Tetragonal Ti2NbRh3 from first principles

The starting structure is a calculated one from the Alexandria database (agm003435920).

Method
r2SCAN: meta-GGA DFT (our DFT code), gave the structure
HSE06: hybrid DFT (our DFT code), at the r2SCAN geometry
PBEsol: plane-wave DFT (our DFT code), relaxed for itself
HSEsol+SOC: hybrid DFT (our DFT code), at the r2SCAN geometry

Computing times, on virtual CPUs of a shared Intel Xeon server
Method | k-points | One run
r2SCAN (our DFT code) | 13×13×4 | 90 s on 1 CPU
r2SCAN (VASP) | 13×13×4 | not given
PBEsol (our DFT code) | 13×13×4 | 60 s on 1 CPU
r2SCAN+SOC (our DFT code) | 13×13×4 | 2.8 min on 1 CPU
rMS-RPBEl (VASP) | 13×13×4 | not given
HSE06 (our DFT code) | 12×12×4 | 55 s on 8 CPUs
HSEsol+SOC (our DFT code) | 12×12×4 | 4.9 min on 16 CPUs
PBEsol+DMFT (w2dynamics) | 12×12×4 | not given
One run is the wall time to compute the 6-atom cell from scratch, at fixed geometry with those k-points, plus any analysis of its bands, orbitals and charges, which differs between methods. DMFT's k-points and times are for primitive cells, which can have fewer atoms, and one run covers its bands and all the iterations of its loop.

HSE06 tends to make a metal's bands too wide and its moments too large, so a GGA is often nearer to measurement. HSEsol+SOC tends to make a metal's bands too wide and its moments too large, so a GGA is often nearer to measurement. HSEsol is HSE06's screened hybrid on PBEsol in place of PBE. The density of states is a broadened average over interpolated bands, and can be 20% or more from the value at the Fermi level itself.

Structure
The crystal is tetragonal (P4/mmm). Its primitive cell in fractional coordinates:
a, b, c = 2.942, 2.942, 10.421 Å; α, β, γ = 90°, 90°, 90°
Ti 0 0 0.3388
Ti 0 0 0.6612
Nb 0 0 0
Rh 0.5 0.5 0.5
Rh 0.5 0.5 0.1886
Rh 0.5 0.5 0.8114

Properties
Formation energy (eV/atom): r2SCAN gives −0.700, PBEsol gives −0.650
Volume per atom (Å³): r2SCAN gives 15.03, PBEsol gives 14.73
Bulk modulus (GPa): PBEsol gives 221
Density of states at E_F (states/eV per atom): r2SCAN gives 0.90, HSE06 gives 0.76, PBEsol gives 0.95, HSEsol+SOC gives 0.76
Shear modulus (GPa): PBEsol gives 63
Debye temperature from elasticity (K): PBEsol gives 355
Highest phonon at Γ (cm⁻¹): PBEsol gives 288

It has no band gap in r2SCAN, and the states at the Fermi level are mainly Ti d and Rh d. It has none in HSE06 or HSEsol+SOC either. Dynamical mean-field theory (PBEsol+DMFT in w2dynamics; U = 3 eV and J = 0.48 eV on Nb d; U = 4.5 eV and J = 0.67 eV on Rh d; U = 3.7 eV and J = 0.57 eV on Ti d) describes the paramagnet at 600 K. Such results depend on U and J. The paramagnet is a Fermi liquid. It has a mass enhancement of 1.2 and no large unscreened d moment.

Stability
At 0 K, PBEsol finds no imaginary vibration at the zone centre.